Relaxed structures from a DFT study of Ba on W's site in WSe2 (P63/mmc)

They can include metastable forms and reference structures, such as a clean host or a free molecule. Learned potentials proposed many of the starting structures, and made any amorphous part.

A periodic cell (BaSe36W17, charge -2), relaxed in r2SCAN+rVV10:
54
Lattice="9.9001 0 0 4.95 8.5737 0 0 0 13.1509" pbc="T T T"
Se 1.952 0.781 1.462
Se 8.018 0.819 1.489
Se 4.989 0.92 1.489
Se 9.906 4.179 1.459
Se 11.537 6.737 1.509
Se 8.284 6.7 1.62
Se 3.184 3.748 1.677
Se 6.625 3.791 1.68
Se 4.94 6.671 1.68
W 3.495 1.77 3.285
W 6.443 1.809 3.284
Ba 9.955 1.946 3.284
W 4.89 4.71 3.285
W 8.273 4.866 3.285
W 11.522 4.993 3.284
W 13.059 7.538 3.286
W 6.68 7.58 3.285
W 9.942 7.66 3.285
Se 3.182 3.748 4.892
Se 6.627 3.79 4.886
Se 4.941 6.67 4.893
Se 8.284 6.701 4.95
Se 1.952 0.781 5.106
Se 8.02 0.818 5.081
Se 4.99 0.919 5.079
Se 9.907 4.178 5.112
Se 11.538 6.735 5.061
Se 3.299 1.904 8.199
Se 6.599 1.903 8.197
Se 9.899 1.904 8.192
Se 4.948 4.761 8.188
Se 8.242 4.761 8.196
Se 11.55 4.763 8.196
Se 6.593 7.617 8.198
Se 9.895 7.619 8.199
Se 13.201 7.622 8.193
W 1.653 0.956 9.86
W 4.955 0.958 9.861
W 8.257 0.958 9.859
W 3.309 3.817 9.859
W 6.596 3.814 9.859
W 9.904 3.816 9.858
W 4.951 6.664 9.859
W 8.249 6.67 9.859
W 11.556 6.673 9.858
Se 3.298 1.904 11.523
Se 6.602 1.903 11.526
Se 9.899 1.905 11.526
Se 4.948 4.76 11.531
Se 8.243 4.76 11.52
Se 11.551 4.763 11.519
Se 6.593 7.616 11.522
Se 9.896 7.616 11.519
Se 13.2 7.62 11.522

A periodic cell (BaSe36W17, charge -2, atomic moments summing to 1.7 μB), relaxed in r2SCAN+rVV10:
54
Lattice="9.9001 0 0 4.95 8.5737 0 0 0 13.1509" pbc="T T T"
Se 1.933 0.79 1.469
Se 7.981 0.799 1.477
Se 4.962 0.925 1.544
Se 9.9 4.144 1.476
Se 8.291 6.693 1.577
Se 11.527 6.698 1.551
Se 3.257 3.788 1.673
Se 6.632 3.799 1.665
Se 4.953 6.702 1.663
W 3.425 1.809 3.284
W 6.472 1.837 3.285
Ba 9.906 1.909 3.284
W 4.943 4.759 3.285
W 8.254 4.901 3.287
W 11.528 4.918 3.286
W 13.08 7.545 3.284
W 6.718 7.555 3.282
W 9.91 7.631 3.285
Se 3.258 3.787 4.896
Se 6.63 3.798 4.905
Se 4.954 6.703 4.906
Se 4.962 0.923 5.025
Se 8.289 6.696 4.993
Se 11.529 6.698 5.019
Se 1.935 0.79 5.095
Se 7.982 0.799 5.092
Se 9.9 4.142 5.099
Se 3.3 1.905 8.197
Se 6.599 1.905 8.197
Se 9.9 1.904 8.193
Se 4.948 4.762 8.189
Se 8.245 4.762 8.196
Se 11.55 4.762 8.194
Se 6.596 7.619 8.197
Se 9.897 7.621 8.198
Se 13.2 7.622 8.194
W 1.655 0.957 9.86
W 4.955 0.96 9.861
W 8.257 0.958 9.859
W 3.308 3.817 9.859
W 6.599 3.816 9.859
W 9.905 3.817 9.858
W 4.953 6.667 9.859
W 8.251 6.671 9.859
W 11.557 6.671 9.858
Se 3.299 1.905 11.525
Se 6.601 1.904 11.524
Se 9.899 1.905 11.525
Se 4.948 4.761 11.53
Se 8.246 4.761 11.521
Se 11.551 4.763 11.521
Se 6.596 7.617 11.522
Se 9.899 7.617 11.52
Se 13.2 7.62 11.521

A periodic cell (BaSe36W17), relaxed in r2SCAN+rVV10:
54
Lattice="9.9001 0 0 4.95 8.5737 0 0 0 13.1509" pbc="T T T"
Se 2.086 0.719 1.416
Se 7.816 0.71 1.41
Se 9.914 4.299 1.423
Se 4.96 0.927 1.553
Se 8.299 6.688 1.59
Se 11.525 6.689 1.564
Se 3.248 3.781 1.694
Se 6.646 3.785 1.706
Se 4.946 6.725 1.708
Ba 9.897 1.901 2.904
W 3.468 1.83 3.331
W 6.424 1.821 3.336
W 4.929 4.746 3.333
W 8.248 4.931 3.317
W 11.565 4.934 3.328
W 6.756 7.532 3.307
W 13.032 7.518 3.33
W 9.911 7.629 3.316
Se 6.651 3.788 4.941
Se 4.957 6.727 4.933
Se 1.822 0.847 4.987
Se 8.069 0.848 4.985
Se 3.246 3.78 4.954
Se 9.895 4.003 4.998
Se 4.941 0.913 5.096
Se 8.294 6.692 5.056
Se 11.508 6.676 5.086
Se 3.298 1.904 8.182
Se 6.601 1.903 8.18
Se 9.9 1.904 8.177
Se 4.949 4.762 8.168
Se 8.249 4.76 8.18
Se 11.548 4.759 8.181
Se 6.598 7.622 8.181
Se 9.9 7.622 8.187
Se 13.2 7.622 8.179
W 1.652 0.957 9.845
W 4.955 0.958 9.842
W 8.257 0.957 9.842
W 3.309 3.816 9.838
W 6.598 3.816 9.836
W 9.904 3.812 9.843
W 4.954 6.664 9.836
W 8.252 6.67 9.839
W 11.556 6.67 9.84
Se 3.302 1.909 11.499
Se 6.599 1.91 11.498
Se 9.898 1.904 11.512
Se 4.95 4.761 11.508
Se 8.241 4.761 11.497
Se 11.557 4.761 11.498
Se 6.595 7.612 11.497
Se 9.9 7.617 11.501
Se 13.204 7.614 11.496

A periodic cell (BaSe36W17, atomic moments summing to 1.6 μB), relaxed in r2SCAN+rVV10:
54
Lattice="9.9001 0 0 4.95 8.5737 0 0 0 13.1509" pbc="T T T"
Se 2.085 0.682 1.425
Se 7.865 0.724 1.437
Se 9.89 4.346 1.424
Se 4.975 0.926 1.532
Se 11.534 6.717 1.543
Se 8.301 6.707 1.588
Se 3.204 3.753 1.69
Se 6.621 3.785 1.689
Se 4.939 6.673 1.694
Ba 9.932 1.937 2.881
W 3.476 1.784 3.326
W 6.445 1.819 3.319
W 4.907 4.717 3.32
W 8.237 4.897 3.303
W 11.537 4.965 3.321
W 6.702 7.542 3.304
W 13.064 7.532 3.317
W 9.929 7.645 3.308
Se 3.215 3.764 4.938
Se 6.63 3.791 4.933
Se 4.947 6.681 4.934
Se 1.819 0.851 4.998
Se 8.122 0.875 4.978
Se 9.899 4.023 5.005
Se 8.288 6.695 5.015
Se 4.978 0.912 5.096
Se 11.531 6.715 5.081
Se 3.298 1.903 8.188
Se 6.602 1.903 8.188
Se 9.899 1.904 8.186
Se 4.948 4.76 8.177
Se 8.247 4.759 8.188
Se 11.548 4.76 8.188
Se 6.597 7.619 8.188
Se 9.898 7.62 8.193
Se 13.201 7.622 8.187
W 4.955 0.957 9.848
W 3.308 3.814 9.846
W 6.596 3.814 9.846
W 4.952 6.663 9.845
W 8.251 6.669 9.848
W 11.555 6.671 9.847
W 1.652 0.956 9.851
W 8.256 0.957 9.852
W 9.903 3.813 9.851
Se 3.302 1.907 11.506
Se 6.598 1.908 11.507
Se 9.9 1.905 11.52
Se 4.948 4.76 11.515
Se 8.24 4.761 11.505
Se 11.556 4.763 11.504
Se 6.594 7.612 11.505
Se 9.899 7.617 11.506
Se 13.203 7.615 11.505

A periodic cell (BaSe36W17, charge +2), relaxed in r2SCAN+rVV10:
54
Lattice="9.9001 0 0 4.95 8.5737 0 0 0 13.1509" pbc="T T T"
Se 7.684 0.632 1.435
Se 2.228 0.651 1.423
Se 9.927 4.445 1.443
Se 4.956 0.929 1.581
Se 8.293 6.692 1.639
Se 11.524 6.697 1.583
Se 3.26 3.785 1.714
Se 6.639 3.779 1.733
Se 4.943 6.719 1.736
Ba 9.886 1.89 2.524
W 3.44 1.836 3.382
W 6.442 1.83 3.382
W 4.925 4.743 3.373
W 8.253 4.896 3.359
W 11.564 4.915 3.375
W 13.05 7.522 3.378
W 6.722 7.555 3.357
W 9.911 7.632 3.357
Se 1.716 0.914 4.926
Se 8.183 0.912 4.912
Se 9.904 3.885 4.927
Se 3.247 3.782 5.005
Se 6.643 3.792 4.995
Se 4.954 6.712 4.991
Se 4.947 0.921 5.128
Se 8.286 6.687 5.083
Se 11.517 6.681 5.121
Se 3.294 1.9 8.175
Se 6.605 1.897 8.174
Se 9.899 1.905 8.181
Se 4.948 4.762 8.163
Se 8.256 4.755 8.171
Se 11.544 4.757 8.173
Se 6.601 7.629 8.175
Se 9.899 7.623 8.182
Se 13.195 7.626 8.174
W 1.65 0.958 9.84
W 4.955 0.963 9.829
W 8.26 0.954 9.838
W 3.311 3.814 9.822
W 6.6 3.813 9.82
W 9.904 3.818 9.838
W 4.954 6.673 9.819
W 8.256 6.667 9.825
W 11.551 6.668 9.826
Se 3.306 1.913 11.488
Se 6.597 1.911 11.485
Se 9.899 1.905 11.509
Se 4.951 4.763 11.488
Se 8.238 4.764 11.485
Se 11.558 4.764 11.485
Se 6.596 7.608 11.484
Se 9.898 7.617 11.489
Se 13.203 7.61 11.485

A periodic cell (BaSe36W17, charge -1, atomic moments summing to 0.8 μB), relaxed in r2SCAN+rVV10:
54
Lattice="9.9001 0 0 4.95 8.5737 0 0 0 13.1509" pbc="T T T"
Se 1.995 0.77 1.461
Se 7.969 0.791 1.48
Se 4.984 0.927 1.515
Se 9.917 4.211 1.466
Se 11.537 6.717 1.532
Se 8.31 6.703 1.604
Se 3.218 3.766 1.68
Se 6.646 3.795 1.688
Se 4.954 6.698 1.688
Ba 9.942 1.934 3.204
W 3.493 1.805 3.302
W 6.446 1.82 3.301
W 4.913 4.727 3.299
W 8.269 4.901 3.298
W 11.553 4.968 3.303
W 13.056 7.539 3.295
W 6.727 7.565 3.288
W 9.94 7.652 3.297
Se 3.225 3.769 4.92
Se 6.646 3.795 4.907
Se 4.959 6.703 4.901
Se 8.303 6.707 4.992
Se 1.938 0.804 5.073
Se 8.027 0.823 5.058
Se 4.985 0.923 5.082
Se 9.916 4.141 5.088
Se 11.54 6.72 5.067
Se 3.312 1.912 8.202
Se 6.612 1.911 8.201
Se 9.912 1.911 8.197
Se 4.961 4.769 8.192
Se 8.257 4.768 8.2
Se 11.562 4.769 8.199
Se 6.608 7.626 8.201
Se 9.909 7.628 8.204
Se 13.213 7.629 8.198
W 1.666 0.964 9.863
W 4.968 0.966 9.863
W 8.27 0.966 9.862
W 3.321 3.824 9.86
W 6.611 3.823 9.861
W 9.917 3.823 9.861
W 4.965 6.674 9.86
W 8.264 6.679 9.861
W 11.569 6.68 9.86
Se 3.312 1.913 11.523
Se 6.613 1.912 11.524
Se 9.911 1.912 11.527
Se 4.961 4.768 11.529
Se 8.257 4.768 11.52
Se 11.564 4.77 11.519
Se 6.608 7.623 11.522
Se 9.911 7.624 11.52
Se 13.213 7.626 11.521

A periodic cell (BaSe36W17, charge -1, atomic moments summing to 2.5 μB), relaxed in r2SCAN+rVV10:
54
Lattice="9.9001 0 0 4.95 8.5737 0 0 0 13.1509" pbc="T T T"
Se 1.918 0.797 1.472
Se 7.986 0.809 1.476
Se 4.951 0.933 1.548
Se 9.895 4.162 1.486
Se 6.624 3.802 1.65
Se 8.277 6.714 1.575
Se 11.537 6.715 1.558
Se 3.262 3.792 1.661
Se 4.947 6.699 1.662
W 3.415 1.813 3.284
W 6.483 1.834 3.273
Ba 9.902 1.908 3.284
W 4.945 4.76 3.285
W 8.251 4.892 3.281
W 11.528 4.909 3.284
W 6.71 7.555 3.289
W 9.914 7.634 3.284
W 13.083 7.553 3.297
Se 3.263 3.788 4.908
Se 6.626 3.793 4.908
Se 4.954 6.693 4.92
Se 4.977 0.924 5.014
Se 8.299 6.675 4.993
Se 11.529 6.683 5.016
Se 1.941 0.778 5.085
Se 7.993 0.795 5.092
Se 9.899 4.126 5.099
Se 3.301 1.907 8.199
Se 6.599 1.907 8.2
Se 9.9 1.905 8.191
Se 4.948 4.762 8.188
Se 8.244 4.761 8.2
Se 11.552 4.763 8.197
Se 6.596 7.618 8.199
Se 9.898 7.62 8.2
Se 13.201 7.62 8.198
W 1.653 0.957 9.86
W 4.953 0.958 9.86
W 8.257 0.958 9.859
W 3.308 3.816 9.859
W 6.597 3.816 9.86
W 9.904 3.814 9.859
W 4.952 6.665 9.858
W 8.25 6.67 9.859
W 11.555 6.671 9.859
Se 3.3 1.906 11.522
Se 6.6 1.906 11.521
Se 9.9 1.906 11.527
Se 4.948 4.762 11.531
Se 8.246 4.761 11.519
Se 11.553 4.763 11.52
Se 6.595 7.617 11.519
Se 9.899 7.619 11.518
Se 13.202 7.619 11.518

A periodic cell (BaSe36W17, charge +1, atomic moments summing to 0.8 μB), relaxed in r2SCAN+rVV10:
54
Lattice="9.9001 0 0 4.95 8.5737 0 0 0 13.1509" pbc="T T T"
Se 2.171 0.678 1.421
Se 7.724 0.651 1.409
Se 9.925 4.402 1.427
Se 4.956 0.928 1.563
Se 8.298 6.696 1.605
Se 11.525 6.694 1.567
Se 3.258 3.785 1.697
Se 6.644 3.781 1.715
Se 4.945 6.721 1.72
Ba 9.884 1.893 2.646
W 8.25 4.913 3.328
W 11.574 4.922 3.349
W 6.736 7.545 3.327
W 9.912 7.63 3.335
W 3.453 1.84 3.353
W 6.431 1.825 3.356
W 4.928 4.743 3.354
W 13.043 7.515 3.355
Se 1.746 0.894 4.933
Se 8.138 0.885 4.932
Se 9.9 3.923 4.938
Se 3.253 3.784 4.984
Se 6.65 3.792 4.965
Se 4.959 6.717 4.962
Se 4.94 0.916 5.111
Se 8.291 6.689 5.066
Se 11.51 6.675 5.106
Se 3.295 1.902 8.186
Se 6.604 1.901 8.183
Se 9.899 1.904 8.187
Se 4.95 4.762 8.172
Se 8.253 4.758 8.183
Se 11.546 4.757 8.185
Se 6.599 7.626 8.185
Se 9.9 7.622 8.189
Se 13.199 7.624 8.183
W 4.956 0.959 9.843
W 8.256 0.956 9.849
W 3.31 3.815 9.839
W 6.598 3.815 9.838
W 4.955 6.667 9.836
W 8.254 6.669 9.84
W 11.554 6.67 9.841
W 1.651 0.959 9.852
W 9.904 3.813 9.85
Se 3.305 1.911 11.501
Se 6.596 1.911 11.499
Se 9.898 1.905 11.521
Se 4.951 4.762 11.506
Se 8.239 4.763 11.499
Se 11.558 4.764 11.499
Se 6.596 7.61 11.498
Se 9.899 7.618 11.502
Se 13.204 7.611 11.497

A periodic cell (BaSe36W17, charge -4), relaxed in r2SCAN+rVV10:
54
Lattice="9.9001 0 0 4.95 8.5737 0 0 0 13.1509" pbc="T T T"
Se 1.881 0.808 1.47
Se 7.992 0.807 1.46
Se 9.886 4.089 1.469
Se 4.944 0.924 1.563
Se 8.252 6.678 1.597
Se 11.522 6.687 1.571
Se 3.258 3.79 1.675
Se 6.601 3.799 1.652
Se 4.939 6.678 1.657
W 3.387 1.806 3.289
W 6.474 1.842 3.284
Ba 9.873 1.889 3.317
W 4.939 4.759 3.288
W 8.244 4.858 3.284
W 11.505 4.888 3.288
W 13.09 7.543 3.293
W 6.671 7.565 3.294
W 9.893 7.622 3.288
Se 3.259 3.788 4.902
Se 6.604 3.797 4.915
Se 4.94 6.673 4.929
Se 4.948 0.922 5.011
Se 8.255 6.673 4.978
Se 11.52 6.684 5.006
Se 1.899 0.794 5.129
Se 7.975 0.794 5.136
Se 9.888 4.111 5.123
Se 3.302 1.907 8.202
Se 6.6 1.908 8.202
Se 9.902 1.906 8.201
Se 4.95 4.763 8.189
Se 8.242 4.764 8.2
Se 11.555 4.764 8.198
Se 6.596 7.616 8.2
Se 9.899 7.622 8.202
Se 13.202 7.622 8.198
W 1.659 0.952 9.87
W 4.953 0.961 9.87
W 8.253 0.956 9.869
W 3.308 3.816 9.87
W 6.595 3.816 9.87
W 9.904 3.822 9.869
W 4.952 6.664 9.87
W 8.247 6.669 9.869
W 11.558 6.668 9.868
Se 3.302 1.907 11.541
Se 6.602 1.905 11.541
Se 9.902 1.907 11.537
Se 8.244 4.763 11.538
Se 11.554 4.764 11.538
Se 6.597 7.615 11.54
Se 9.9 7.62 11.536
Se 13.202 7.62 11.537
Se 4.95 4.763 11.552

A periodic cell (BaSe36W17, charge -3, atomic moments summing to 0.9 μB), relaxed in r2SCAN+rVV10:
54
Lattice="9.9001 0 0 4.95 8.5737 0 0 0 13.1509" pbc="T T T"
Se 1.914 0.795 1.469
Se 8.019 0.823 1.481
Se 4.974 0.922 1.528
Se 9.893 4.133 1.469
Se 11.532 6.718 1.54
Se 8.272 6.691 1.602
Se 3.225 3.771 1.681
Se 6.611 3.801 1.664
Se 4.944 6.681 1.667
W 3.434 1.778 3.283
W 6.473 1.833 3.282
Ba 9.921 1.922 3.318
W 4.917 4.742 3.284
W 8.253 4.867 3.284
W 11.503 4.942 3.283
W 13.083 7.55 3.288
W 6.68 7.571 3.288
W 9.92 7.641 3.284
Se 3.223 3.77 4.886
Se 6.611 3.8 4.9
Se 4.943 6.677 4.909
Se 4.975 0.921 5.036
Se 8.275 6.69 4.966
Se 11.531 6.715 5.027
Se 1.939 0.78 5.122
Se 7.994 0.806 5.112
Se 9.894 4.16 5.122
Se 3.3 1.904 8.193
Se 6.6 1.903 8.193
Se 9.901 1.904 8.189
Se 4.948 4.761 8.183
Se 8.243 4.76 8.191
Se 11.551 4.762 8.19
Se 6.595 7.616 8.193
Se 9.896 7.619 8.193
Se 13.201 7.622 8.188
W 1.656 0.955 9.857
W 4.955 0.958 9.859
W 8.257 0.957 9.857
W 3.309 3.815 9.858
W 6.597 3.813 9.858
W 9.905 3.817 9.856
W 4.951 6.664 9.857
W 8.25 6.669 9.857
W 11.557 6.672 9.856
Se 3.3 1.903 11.526
Se 6.602 1.901 11.527
Se 9.9 1.905 11.525
Se 4.948 4.76 11.533
Se 8.245 4.759 11.521
Se 11.551 4.762 11.521
Se 6.595 7.616 11.523
Se 9.898 7.616 11.521
Se 13.2 7.62 11.522

A periodic cell (BaSe36W17, charge +2), relaxed in r2SCAN+rVV10:
54
Lattice="9.9001 0 0 4.95 8.5737 0 0 0 13.1509" pbc="T T T"
Se 2.043 0.66 1.471
Se 7.909 0.729 1.476
Se 4.975 0.918 1.544
Se 9.87 4.337 1.454
Se 8.33 6.691 1.527
Se 11.526 6.692 1.544
Se 3.203 3.751 1.702
Se 6.635 3.779 1.699
Se 4.943 6.679 1.693
Ba 9.938 1.97 2.975
W 3.472 1.788 3.328
W 6.443 1.823 3.327
W 4.922 4.729 3.327
W 8.204 4.961 3.318
W 11.542 4.969 3.333
W 6.742 7.484 3.302
W 13.059 7.523 3.309
W 9.917 7.628 3.312
Se 3.224 3.77 4.944
Se 6.633 3.793 4.945
Se 4.948 6.697 4.932
Se 1.842 0.822 5.004
Se 8.092 0.865 4.982
Se 9.88 4.08 5.036
Se 4.962 0.912 5.09
Se 8.299 6.722 5.073
Se 11.526 6.722 5.087
Se 3.297 1.903 8.21
Se 6.599 1.903 8.208
Se 9.898 1.903 8.206
Se 4.946 4.759 8.201
Se 8.249 4.758 8.213
Se 11.544 4.758 8.21
Se 6.594 7.621 8.212
Se 9.9 7.624 8.215
Se 13.203 7.624 8.207
W 1.652 0.961 9.869
W 4.956 0.958 9.869
W 8.253 0.958 9.869
W 3.305 3.812 9.866
W 6.598 3.814 9.863
W 9.905 3.808 9.868
W 4.954 6.665 9.865
W 8.252 6.671 9.864
W 11.558 6.675 9.863
Se 3.299 1.901 11.523
Se 6.599 1.907 11.523
Se 9.899 1.904 11.539
Se 4.946 4.758 11.528
Se 8.243 4.758 11.517
Se 11.552 4.762 11.519
Se 6.596 7.618 11.516
Se 9.901 7.617 11.517
Se 13.2 7.618 11.518

A periodic cell (BaSe76W37, charge -2), relaxed in r2SCAN+rVV10:
114
Lattice="-11.5501 -8.5737 0 -13.2001 5.7158 0 -6.6001 0 -13.1509" pbc="T T T"
Se -18.151 -4.343 -11.603
Se -29.338 -2.098 -11.607
Se -16.477 -1.743 -11.553
Se -8.586 0.762 -11.598
Se -14.841 0.963 -11.558
Se -24.674 -4.776 -11.536
Se -21.384 -4.783 -11.484
Se -14.903 -4.793 -11.481
Se -26.239 -1.956 -11.549
Se -10.022 -1.996 -11.549
Se -23.033 -1.906 -11.534
Se -13.248 -1.948 -11.536
Se -19.822 -1.729 -11.548
Se -24.786 0.916 -11.536
Se -11.679 0.901 -11.547
Se -21.469 1.022 -11.537
Se -18.162 1.037 -11.533
Se -16.374 3.732 -11.546
Se -19.799 3.887 -11.485
W -14.65 -6.762 -9.863
Ba -18.129 -6.655 -9.862
W -26.304 -3.846 -9.863
W -23.036 -3.817 -9.863
W -13.235 -3.844 -9.863
W -19.81 -3.586 -9.863
W -16.487 -3.585 -9.863
W -8.419 -1.061 -9.863
W -24.672 -0.98 -9.863
W -11.63 -1 -9.863
W -21.449 -0.856 -9.863
W -14.84 -0.894 -9.863
W -18.149 -0.843 -9.864
W -10.073 1.822 -9.863
W -23.167 1.871 -9.863
W -16.449 1.887 -9.864
W -13.24 1.895 -9.863
W -19.818 1.972 -9.863
W -17.976 4.658 -9.863
Se -21.383 -4.783 -8.242
Se -14.902 -4.792 -8.245
Se -11.585 -4.8 -8.19
Se -26.238 -1.955 -8.177
Se -10.021 -1.996 -8.178
Se -23.033 -1.906 -8.192
Se -13.247 -1.948 -8.191
Se -19.821 -1.729 -8.179
Se -16.478 -1.742 -8.175
Se -11.679 0.901 -8.179
Se -21.469 1.022 -8.189
Se -18.161 1.037 -8.195
Se -14.842 0.963 -8.169
Se -16.374 3.732 -8.18
Se -13.124 3.798 -8.19
Se -19.799 3.886 -8.242
Se -16.137 -7.814 -8.118
Se -18.151 -4.342 -8.124
Se -8.586 0.762 -8.127
Se -18.149 -6.667 -4.972
Se -14.841 -6.667 -4.953
Se -19.806 -3.805 -4.957
Se -16.493 -3.807 -4.958
Se -18.151 -0.952 -4.955
Se -14.847 -0.951 -4.951
Se -11.551 -0.953 -4.953
Se -8.252 -0.959 -4.959
Se -4.95 -0.958 -4.958
Se -19.803 1.906 -4.954
Se -16.501 1.905 -4.951
Se -13.202 1.909 -4.95
Se -9.908 1.91 -4.959
Se -11.548 -6.667 -4.935
Se -23.101 -3.804 -4.947
Se -13.197 -3.814 -4.947
Se -9.905 -3.814 -4.945
Se -21.456 -0.951 -4.945
Se -14.85 4.768 -4.947
W -13.2 -7.62 -3.275
W -21.451 -4.761 -3.289
W -18.149 -4.76 -3.301
W -14.85 -4.762 -3.287
W -11.551 -4.761 -3.272
W -8.249 -4.761 -3.285
W -23.098 -1.904 -3.272
W -19.8 -1.903 -3.287
W -16.498 -1.904 -3.29
W -13.2 -1.905 -3.286
W -9.9 -1.904 -3.288
W -6.6 -1.906 -3.29
W -18.152 0.954 -3.289
W -14.85 0.954 -3.287
W -11.552 0.954 -3.288
W -8.25 0.954 -3.303
W -4.949 0.953 -3.3
W -16.5 3.811 -3.287
W -13.199 3.813 -3.285
Se -14.86 -6.668 -1.622
Se -11.551 -6.668 -1.602
Se -23.098 -3.816 -1.616
Se -19.797 -3.812 -1.627
Se -16.503 -3.811 -1.627
Se -13.207 -3.806 -1.616
Se -9.895 -3.805 -1.616
Se -6.6 -3.81 -1.621
Se -18.147 -0.952 -1.626
Se -14.852 -0.951 -1.624
Se -11.549 -0.951 -1.622
Se -21.442 -0.949 -1.615
Se -8.248 -0.947 -1.631
Se -4.952 -0.949 -1.627
Se -16.502 1.905 -1.624
Se -13.2 1.907 -1.621
Se -9.897 1.903 -1.631
Se -6.602 1.907 -1.64
Se -14.853 4.758 -1.617

A periodic cell (BaSe76W37), relaxed in r2SCAN+rVV10:
114
Lattice="-11.5501 -8.5737 0 -13.2001 5.7158 0 -6.6001 0 -13.1509" pbc="T T T"
Se -18.191 -4.221 -11.688
Se -29.144 -2.227 -11.712
Se -8.747 0.695 -11.689
Se -24.679 -4.801 -11.491
Se -21.427 -4.778 -11.497
Se -14.946 -4.83 -11.469
Se -26.178 -1.99 -11.529
Se -13.273 -1.967 -11.502
Se -10.063 -2.021 -11.522
Se -23.043 -1.898 -11.487
Se -19.855 -1.698 -11.516
Se -16.493 -1.732 -11.524
Se -24.797 0.91 -11.488
Se -14.865 0.937 -11.483
Se -11.747 0.881 -11.52
Se -21.482 1.025 -11.493
Se -18.181 1.031 -11.491
Se -16.328 3.665 -11.542
Se -19.797 3.922 -11.47
Ba -18.087 -6.718 -10.317
W -14.619 -6.808 -9.875
W -19.83 -3.607 -9.883
W -16.536 -3.596 -9.855
W -8.459 -1.054 -9.859
W -10.096 1.817 -9.883
W -17.913 4.616 -9.871
W -26.31 -3.868 -9.822
W -13.262 -3.861 -9.829
W -23.049 -3.818 -9.831
W -24.688 -0.98 -9.812
W -11.656 -1.013 -9.825
W -21.465 -0.856 -9.811
W -18.166 -0.853 -9.824
W -14.856 -0.942 -9.809
W -23.172 1.873 -9.812
W -16.489 1.888 -9.804
W -13.248 1.881 -9.805
W -19.828 1.978 -9.829
Se -16.227 -7.782 -8.201
Se -21.386 -4.802 -8.237
Se -14.959 -4.843 -8.246
Se -18.174 -4.532 -8.242
Se -19.825 -1.786 -8.154
Se -6.594 -1.781 -8.245
Se -8.469 0.836 -8.244
Se -11.609 -4.796 -8.145
Se -26.269 -1.973 -8.133
Se -13.26 -1.977 -8.139
Se -10.019 -1.975 -8.138
Se -23.047 -1.914 -8.145
Se -16.515 -1.79 -8.131
Se -14.864 0.937 -8.123
Se -11.652 0.895 -8.143
Se -21.467 1.029 -8.14
Se -18.196 1.025 -8.144
Se -16.385 3.739 -8.112
Se -13.124 3.79 -8.144
Se -18.149 -6.668 -4.966
Se -19.802 -3.806 -4.956
Se -16.499 -3.807 -4.956
Se -8.253 -0.956 -4.953
Se -4.949 -0.955 -4.951
Se -9.906 1.905 -4.955
Se -14.843 -6.671 -4.946
Se -11.549 -6.668 -4.923
Se -23.099 -3.805 -4.942
Se -13.197 -3.814 -4.939
Se -9.907 -3.813 -4.937
Se -21.456 -0.952 -4.939
Se -14.848 -0.951 -4.944
Se -11.552 -0.953 -4.944
Se -18.15 -0.95 -4.948
Se -19.802 1.909 -4.948
Se -16.501 1.906 -4.943
Se -13.202 1.907 -4.945
Se -14.85 4.769 -4.937
W -13.202 -7.62 -3.266
W -21.447 -4.764 -3.289
W -18.149 -4.762 -3.296
W -14.855 -4.761 -3.287
W -11.551 -4.761 -3.264
W -8.247 -4.758 -3.282
W -23.097 -1.905 -3.266
W -19.797 -1.905 -3.286
W -16.499 -1.905 -3.286
W -13.202 -1.903 -3.28
W -9.899 -1.902 -3.282
W -6.6 -1.903 -3.286
W -18.152 0.955 -3.284
W -14.85 0.954 -3.281
W -11.551 0.954 -3.283
W -8.249 0.954 -3.297
W -4.952 0.953 -3.293
W -16.502 3.811 -3.281
W -13.199 3.809 -3.282
Se -14.865 -6.662 -1.622
Se -11.55 -6.669 -1.594
Se -23.096 -3.824 -1.62
Se -19.796 -3.813 -1.627
Se -16.505 -3.811 -1.624
Se -13.215 -3.805 -1.616
Se -9.892 -3.803 -1.615
Se -6.6 -3.807 -1.618
Se -18.147 -0.952 -1.623
Se -14.854 -0.951 -1.62
Se -11.551 -0.951 -1.617
Se -21.437 -0.946 -1.619
Se -8.247 -0.945 -1.626
Se -4.953 -0.948 -1.622
Se -16.503 1.905 -1.619
Se -13.2 1.906 -1.617
Se -9.896 1.902 -1.628
Se -6.604 1.908 -1.634
Se -14.85 4.754 -1.616
